Relaxed structures: WSeTe

In WSeTe, one Se atom in 8 was replaced by Cl, As or Sb. All runs used one cell of 24 atoms, in which the atoms and the lattice relaxed.

Cl substituting for Se in WSeTe (P63mc), 1 in 8, relaxed in rVV10:
{"group": "P3m1", "cell": {"a": 6.923, "c": 13.698}, "sites": [["Cl", "1a", 0, 0, 0.3672], ["Se", "1c", "2/3", "1/3", 0.8764], ["Se", "3d", 0.1667, 0.3335, 0.8766], ["Se", "3d", 0.501, 0.0021, 0.3783], ["Te", "1a", 0, 0, 0.1216], ["Te", "1c", "2/3", "1/3", 0.6181], ["Te", "3d", 0, 0.5, 0.1157], ["Te", "3d", 0.1664, 0.3329, 0.6178], ["W", "1a", 0, 0, 0.7567], ["W", "1c", "2/3", "1/3", 0.2564], ["W", "3d", 0.0001, 0.5001, 0.7564], ["W", "3d", 0.174, 0.3479, 0.2564]]}

As substituting for Se in WSeTe (P63mc), 1 in 8, relaxed in rVV10:
{"group": "P3m1", "cell": {"a": 6.975, "c": 13.508}, "sites": [["As", "1a", 0, 0, 0.3779], ["Se", "1c", "2/3", "1/3", 0.8746], ["Se", "3d", 0.0008, 0.5004, 0.3784], ["Se", "3d", 0.1668, 0.3336, 0.8749], ["Te", "1a", 0, 0, 0.1191], ["Te", "1c", "2/3", "1/3", 0.6146], ["Te", "3d", 0.1662, 0.3323, 0.6142], ["Te", "3d", 0.5006, 0.0013, 0.1191], ["W", "1a", 0, 0, 0.7542], ["W", "1c", "2/3", "1/3", 0.2595], ["W", "3d", 0.0005, 0.5002, 0.7538], ["W", "3d", 0.1659, 0.3318, 0.2595]]}

Sb substituting for Se in WSeTe (P63mc), 1 in 8, relaxed in rVV10:
{"group": "P3m1", "cell": {"a": 6.999, "c": 13.607}, "sites": [["Sb", "1a", 0, 0, 0.3909], ["Se", "1c", "2/3", "1/3", 0.8751], ["Se", "3d", 0.1665, 0.333, 0.8752], ["Se", "3d", 0.5002, 0.0003, 0.3747], ["Te", "1a", 0, 0, 0.1221], ["Te", "1c", "2/3", "1/3", 0.617], ["Te", "3d", 0.1668, 0.3337, 0.6172], ["Te", "3d", 0.5011, 0.0023, 0.116], ["W", "1a", 0, 0, 0.755], ["W", "1c", "2/3", "1/3", 0.2564], ["W", "3d", 0.1703, 0.3406, 0.2559], ["W", "3d", 0.5, 0, 0.7555]]}
